Computed properties of Cu2Ga2Se2TeS (C2)

Cu2Ga2Se2TeS was modelled from CuAlSeTe (I212121) by replacing Al by Ga, then replacing 50% of the Te by S in an ordered pattern.

How was it computed?
The geometry is from HSE06 (our DFT code, 420 eV cutoff) under symmetry constraints. Values from r2SCAN (our DFT code) and the hybrid PBE0+SOC (our DFT code) follow a separate relaxation.

Computing times, on virtual CPUs of a shared AMD EPYC server
Method | k-points | One run
HSE06 (our DFT code) | 6×6×6 | 83 s on 6 CPUs
r2SCAN (our DFT code) | 6×6×6 | 2.2 min on 1 CPU
r2SCAN+D3(BJ) (GPAW) | 6×6×6 | not given
PBE0+SOC (our DFT code) | 3×3×3 | 3.2 min on 4 CPUs
One run is the wall time to compute the 8-atom cell from scratch, at fixed geometry with those k-points, plus any analysis of its bands, orbitals and charges, which differs between methods. Semilocal runs correct the energies, forces and stresses of PBE0+SOC (our DFT code) for a coarse k-mesh, and a single run's time leaves them out.

The formation energy's elemental references include the S8 molecule. PBE0 is a global hybrid on PBE. PBE0 typically makes a semiconductor's gap 0.5 eV too wide.

What does the calculation predict?
Band gap (eV): HSE06 gives 1.47, r2SCAN gives 0.72, PBE0+SOC gives 2.07
Formation energy (eV/atom): HSE06 gives −0.589, r2SCAN gives −0.536
Volume per atom (Å³): HSE06 gives 22.57, r2SCAN gives 22.23, PBE0+SOC gives 22.53
Bulk modulus (GPa): PBE0+SOC gives 64
Harmonic-mean electron mass (m_e): r2SCAN gives 0.098
Harmonic-mean hole mass (m_e): r2SCAN gives 0.25

In HSE06 the gap is direct. TM in the program VASP has no result, as its relaxation didn't settle in 14 steps.

What is known of its stability?
At 0 K, HSE06 finds no imaginary vibration at the zone centre. Its HSE06 energy of mixing from CuGaSeTe and CuGaSeS in the I212121 structure is +5 meV/atom.

Where are the atoms?
The crystal is monoclinic (C2). Its primitive cell in POSCAR format:
Cu2Ga2Se2TeS
1.0
-2.8928 5.6103 -2.8406
2.7971 5.5623 2.8406
2.8928 -5.6103 -2.8406
Ga Cu Se S Te
2 2 2 1 1
Direct
0.3953 0.6112 0.7538
0.1426 0.8888 0.2842
0.8528 0.1519 0.7551
0.6032 0.3481 0.2009
0.7563 0.9991 0.2555
0.2564 0.5009 0.2572
0.4975 0.25 0.7475
0.9959 0.75 0.7459